Relaxed structures: InGaAl2O6

One point defect at a time was put into InGaAl2O6: O vacancy (next to 2 Al, 1 Ga and 1 In); In-on-Al antisite (6-fold site); Ga-on-Al antisite (4-fold site). The perfect cell has 30 atoms. Its lattice was held, and the atoms relaxed.

A neutral In-on-Al antisite (6-fold site) in InGaAl2O6 (Cm), 30-atom cell, relaxed in PBE (Quantum ESPRESSO):
30
Lattice="-1.3831 3.0945 5.78 -4.8603 1.5473 -5.8063 -6.2434 -4.6418 -0.0263" pbc="T T T"
O -5.298 0.024 -4.329
In -9.62 -1.548 -4.086
O -7.499 -1.55 -3.376
O -9.781 0.155 -2.642
O -3.519 1.402 -2.588
In -7.754 0.022 -1.853
In -7.714 -3.107 -1.846
O -5.647 3.071 -1.571
O -5.711 0.022 -1.486
Ga -4.721 -1.502 -1.199
Ga -10.968 -0.025 -1.205
Ga -4.713 1.533 -1.136
O -8.252 -1.538 -0.53
O -1.936 -0.035 -0.495
O -8.166 1.567 -0.462
O -4.37 -1.35 0.598
O -10.619 -0.199 0.585
O -4.494 1.549 0.691
Al -7.7 -1.524 1.153
Al -1.435 -0.031 1.196
Al -7.542 1.552 1.196
O -6.869 -3.091 1.39
O -6.703 -0.029 1.457
Al -4.772 0.04 1.78
Al -4.765 3.054 1.8
O -9.051 -1.55 2.341
O -2.817 0.002 2.356
O -4.942 1.543 3.106
In -2.871 1.533 3.919
O -7.052 0.009 4.445

A neutral Ga-on-Al antisite (4-fold site) in InGaAl2O6 (Cm), 30-atom cell, relaxed in PBE (Quantum ESPRESSO):
30
Lattice="-1.3831 3.0945 5.78 -4.8603 1.5473 -5.8063 -6.2434 -4.6418 -0.0263" pbc="T T T"
O -5.273 0.058 -4.311
Al -9.635 -1.547 -4.033
O -7.698 -1.553 -3.433
O -9.79 -0.005 -2.678
O -3.543 1.545 -2.644
In -7.744 -3.096 -1.869
In -7.741 -0.006 -1.888
O -5.683 -0.004 -1.458
O -5.681 3.096 -1.459
Ga -4.703 -1.55 -1.154
Ga -10.951 0.004 -1.178
Ga -4.714 1.546 -1.155
O -8.25 1.553 -0.561
O -8.189 -1.546 -0.493
O -1.941 -0.007 -0.478
O -4.459 -1.556 0.683
O -10.706 0.008 0.66
O -4.478 1.548 0.684
Al -7.609 -1.56 1.179
Al -1.368 0.013 1.199
Ga -7.595 1.547 1.171
O -6.695 -3.096 1.46
O -6.652 -0.057 1.466
Al -4.75 -0.008 1.767
Al -4.753 3.102 1.771
O -9.039 -1.541 2.304
O -2.798 -0.001 2.322
O -4.926 1.554 3.122
In -2.875 1.555 3.9
O -7.062 0.002 4.313
